Crystal record: CaCrTaO5 (C2/c)

The starting structure is that of CaAlTaO5 (C2/c), with Al replaced by Cr.

VASP relaxed the atoms and the lattice in PBE+U, with PBE PAW potentials (O, Ca_pv, Cr_pv, Ta_pv), a 520 eV cutoff, Gaussian smearing of 0.05 eV, U = 3.7 eV on Cr d and 5×5×3 k-points along the computed cell's own vectors. r2SCAN was run once at that geometry, with no U, from the same starting spins. Its potential for Cr has the 3p shell in the core. The spins are collinear and spin–orbit coupling is left out, so no moment has an orbital part. An atom's moment is the part within a sphere round it, so the atoms' moments needn't add up to the cell's. In a test, such moments on V to Ni lay typically 0.2 to 0.4 μB from measured ordered moments. In a test, a search of spin orders like the one below ended with antiparallel spins for three in four known antiferromagnets, and with parallel ones for seven in eight ferromagnets.

Computing times, on virtual CPUs of a shared Intel Xeon server
Method | k-points | Work | Runs | Total CPU time
PBE+U (VASP) | 5×5×3 | 1 cell of 16 atoms, relaxed | 8 | 93 min
r2SCAN (VASP) | 5×5×3 | 1 cell of 16 atoms, fixed geometry | 1 | 42 min
A total includes any relaxation, mostly from another method's geometry, and further runs for band edges, spin states, other properties or references, whose cells and meshes can differ.

A machine-learned potential finds that the relaxed structure, once disturbed, distorts and gains about 63 meV per atom or more. The PBE+U formation energy is against the pure elements, each relaxed by the same method but with no U on Cr. It includes the fitted corrections of Wang et al. (2021) that the Materials Project uses: −0.687 eV for each O and −1.999 eV for each Cr. In a test on known compounds, such values lay typically 0.05 eV per atom from measured enthalpies, and over 0.18 in one case of ten. It doesn't show whether the crystal is stable against other compounds.

Property | Method and value
Net spin moment of the 16-atom cell | PBE+U gives 0.00 μB, r2SCAN gives 0.00 μB
Formation energy | PBE+U gives −2.976 eV/atom
Volume | PBE+U gives 13.73 Å³ per atom

In PBE+U the state given has antiparallel spins that cancel, and a gap at the computed k-points. Its spins started with sizes of 4 μB on Cr. The crystal was first relaxed from a start with parallel spins, and one other pattern of signs was then tried at that geometry. That lay 1 meV per atom of Cr below the first state, so it was relaxed in its turn and is the one given. The first had parallel spins, with a net moment of 6.00 μB for this cell. So small a difference leaves the true order open. The relaxation kept the symmetry of the atoms and their starting spins. Any distortions of under 0.02 Å were then averaged out.

The crystal is monoclinic (C2/c). Its 16-atom cell in fractional coordinates:
a, b, c = 5.837, 5.837, 7.483 Å; α, β, γ = 103.71°, 103.71°, 109.18°
O 0.0712 0.9288 0.25
O 0.9288 0.0712 0.75
O 0.1143 0.718 0.9007
O 0.282 0.8857 0.5993
O 0.8857 0.282 0.0993
O 0.718 0.1143 0.4007
O 0.3478 0.2833 0.0902
O 0.7167 0.6522 0.4098
O 0.6522 0.7167 0.9098
O 0.2833 0.3478 0.5902
Ca 0.3223 0.6777 0.25
Ca 0.6777 0.3223 0.75
Cr 0.6723 0.3277 0.25
Cr 0.3277 0.6723 0.75
Ta 0 0 0.5
Ta 0 0 0

Spin moments in μB, in the same order of atoms:
PBE+U: 0.01 −0.01 0.01 0.01 −0.01 −0.01 −0.02 −0.02 0.02 0.02 0.00 0.00 2.87 −2.87 0.00 0.00
r2SCAN: 0.01 −0.01 0.00 0.00 0.00 0.00 −0.01 −0.01 0.01 0.01 0.01 −0.01 2.77 −2.77 0.00 0.00